Relaxed structures: Mg2ZrO4

In Mg2ZrO4, every Zr atom was replaced by Ti, Ge or Hf. Each began in the structure of Mg2ZrO4, and the atoms and the lattice relaxed within its symmetry.

Mg2ZrO4 (Imma), relaxed in r2SCAN:
{"group": "Imma", "cell": {"a": 6.056, "b": 6.321, "c": 8.653}, "sites": [["Mg", "4d", 0.25, 0.25, 0.75], ["Mg", "4e", 0, 0.25, 0.1342], ["O", "8h", 0, 0.018, 0.739], ["O", "8i", 0.2319, 0.25, 0.5038], ["Zr", "4b", 0, 0, 0.5]]}

Mg2ZrO4 (Imma), relaxed in r2SCAN+D3(BJ)-ATM:
{"group": "Imma", "cell": {"a": 6.038, "b": 6.31, "c": 8.627}, "sites": [["Mg", "4d", 0.25, 0.25, 0.75], ["Mg", "4e", 0, 0.25, 0.1342], ["O", "8h", 0, 0.0181, 0.7394], ["O", "8i", 0.2323, 0.25, 0.5039], ["Zr", "4b", 0, 0, 0.5]]}

Mg2TiO4 (Imma), relaxed in r2SCAN:
{"group": "Imma", "cell": {"a": 5.932, "b": 5.97, "c": 8.461}, "sites": [["Mg", "4c", 0.25, 0.25, 0.25], ["Mg", "4e", 0, 0.25, 0.864], ["O", "8h", 0, 0.0147, 0.2728], ["O", "8i", 0.2247, 0.25, 0.4979], ["Ti", "4b", 0, 0, 0.5]]}

Mg2TiO4 (Imma), relaxed in r2SCAN+D3(BJ)-ATM:
{"group": "Imma", "cell": {"a": 5.914, "b": 5.957, "c": 8.438}, "sites": [["Mg", "4c", 0.25, 0.25, 0.25], ["Mg", "4e", 0, 0.25, 0.8642], ["O", "8h", 0, 0.0146, 0.2725], ["O", "8i", 0.2251, 0.25, 0.4978], ["Ti", "4b", 0, 0, 0.5]]}

Mg2GeO4 (Imma), relaxed in PBEsol:
{"group": "Imma", "cell": {"a": 5.894, "b": 5.905, "c": 8.382}, "sites": [["Ge", "4c", 0.25, 0.25, 0.25], ["Mg", "4b", 0, 0, 0.5], ["Mg", "4e", 0, 0.25, 0.8904], ["O", "8h", 0, 0.0272, 0.2506], ["O", "8i", 0.2355, 0.25, 0.471]]}

Mg2GeO4 (Imma), relaxed in r2SCAN+D3(BJ)-ATM:
{"group": "Imma", "cell": {"a": 5.857, "b": 5.874, "c": 8.336}, "sites": [["Ge", "4c", 0.25, 0.25, 0.25], ["Mg", "4b", 0, 0, 0.5], ["Mg", "4e", 0, 0.25, 0.8894], ["O", "8h", 0, 0.0276, 0.2507], ["O", "8i", 0.236, 0.25, 0.471]]}

Mg2HfO4 (Imma), relaxed in r2SCAN:
{"group": "Imma", "cell": {"a": 6.042, "b": 6.267, "c": 8.654}, "sites": [["Hf", "4b", 0, 0, 0.5], ["Mg", "4d", 0.25, 0.25, 0.75], ["Mg", "4e", 0, 0.25, 0.1348], ["O", "8h", 0, 0.0176, 0.7375], ["O", "8i", 0.2312, 0.25, 0.5034]]}

Mg2HfO4 (Imma), relaxed in PBEsol:
{"group": "Imma", "cell": {"a": 6.041, "b": 6.259, "c": 8.666}, "sites": [["Hf", "4b", 0, 0, 0.5], ["Mg", "4d", 0.25, 0.25, 0.75], ["Mg", "4e", 0, 0.25, 0.1354], ["O", "8h", 0, 0.0177, 0.737], ["O", "8i", 0.2309, 0.25, 0.5031]]}

Mg2HfO4 (Imma), relaxed in r2SCAN+D3(BJ)-ATM:
{"group": "Imma", "cell": {"a": 6.025, "b": 6.256, "c": 8.628}, "sites": [["Hf", "4b", 0, 0, 0.5], ["Mg", "4d", 0.25, 0.25, 0.75], ["Mg", "4e", 0, 0.25, 0.1347], ["O", "8h", 0, 0.0176, 0.7379], ["O", "8i", 0.2316, 0.25, 0.5035]]}

Mg2GeO4 (Imma), held on the lattice of Mg2ZrO4, relaxed in r2SCAN:
{"group": "Imma", "cell": {"a": 6.056, "b": 6.321, "c": 8.654}, "sites": [["Ge", "4b", 0, 0, 0.5], ["Mg", "4d", 0.25, 0.25, 0.75], ["Mg", "4e", 0, 0.25, 0.1476], ["O", "8h", 0, 0.0165, 0.7154], ["O", "8i", 0.2189, 0.25, 0.4987]]}

Mg2GeO4 (Imma), held on the lattice of Mg2ZrO4, relaxed in PBEsol:
{"group": "Imma", "cell": {"a": 6.051, "b": 6.306, "c": 8.66}, "sites": [["Ge", "4b", 0, 0, 0.5], ["Mg", "4d", 0.25, 0.25, 0.75], ["Mg", "4e", 0, 0.25, 0.1478], ["O", "8h", 0, 0.0167, 0.7163], ["O", "8i", 0.2196, 0.25, 0.4988]]}

Mg2GeO4 (Imma), held on the lattice of Mg2ZrO4, relaxed in r2SCAN+D3(BJ)-ATM:
{"group": "Imma", "cell": {"a": 6.038, "b": 6.31, "c": 8.627}, "sites": [["Ge", "4b", 0, 0, 0.5], ["Mg", "4d", 0.25, 0.25, 0.75], ["Mg", "4e", 0, 0.25, 0.1473], ["O", "8h", 0, 0.0165, 0.7158], ["O", "8i", 0.2192, 0.25, 0.4987]]}
